Tetragonal Pd5CuIn4 from first principles

The starting structure is a calculated one from the Alexandria database (agm003642925).

We optimised the atoms and lattice with plane-wave r2SCAN in our DFT code, keeping the symmetry. For comparison we relaxed it with PBEsol (our DFT code) and the machine-learned potential PET-MAD-S 1.6.

Computing times, on virtual CPUs of a shared AMD EPYC server
Method | k-points | One run
r2SCAN (our DFT code) | 11×11×2 | 67 s on 1 CPU
r2SCAN (VASP) | 11×11×2 | not given
PBEsol (our DFT code) | 11×11×2 | 43 s on 1 CPU
r2SCAN (our DFT code, second run) | 11×11×2 | 48 s on 1 CPU
HSE06 (our DFT code) | 10×10×2 | 66 s on 8 CPUs
PET-MAD-S 1.6 | n/a | under 1 s on 1 CPU
One run is the wall time to compute the 10-atom cell from scratch, at fixed geometry with those k-points, plus any analysis of its bands, orbitals and charges, which differs between methods.

The density of states is a broadened average over interpolated bands, and can be 20% or more from the value at the Fermi level itself.

Property | r2SCAN | PBEsol | PET-MAD-S 1.6
Formation energy (eV/atom) | −0.495 | −0.459 | −0.490
Volume per atom (Å³) | 16.57 | 16.26 | 16.66
Bulk modulus (GPa) | n/a | 146 | 120
Density of states at E_F (states/eV per atom) | 0.35 | 0.37 | n/a
Highest phonon at Γ (cm⁻¹) | n/a | 185 | 179

It has no band gap in r2SCAN. It has none in HSE06 either.

At 0 K, PBEsol finds no imaginary vibration at the zone centre.

Tetragonal, P4/mmm (No. 123), with a = 3.229 Å, c = 15.886 Å
Cu 1d (1/2, 1/2, 1/2)
Pd 1a (0, 0, 0), 2g (0, 0, 0.2105), 2g (0, 0, 0.4124)
In 2h (1/2, 1/2, 0.1050), 2h (1/2, 1/2, 0.3151)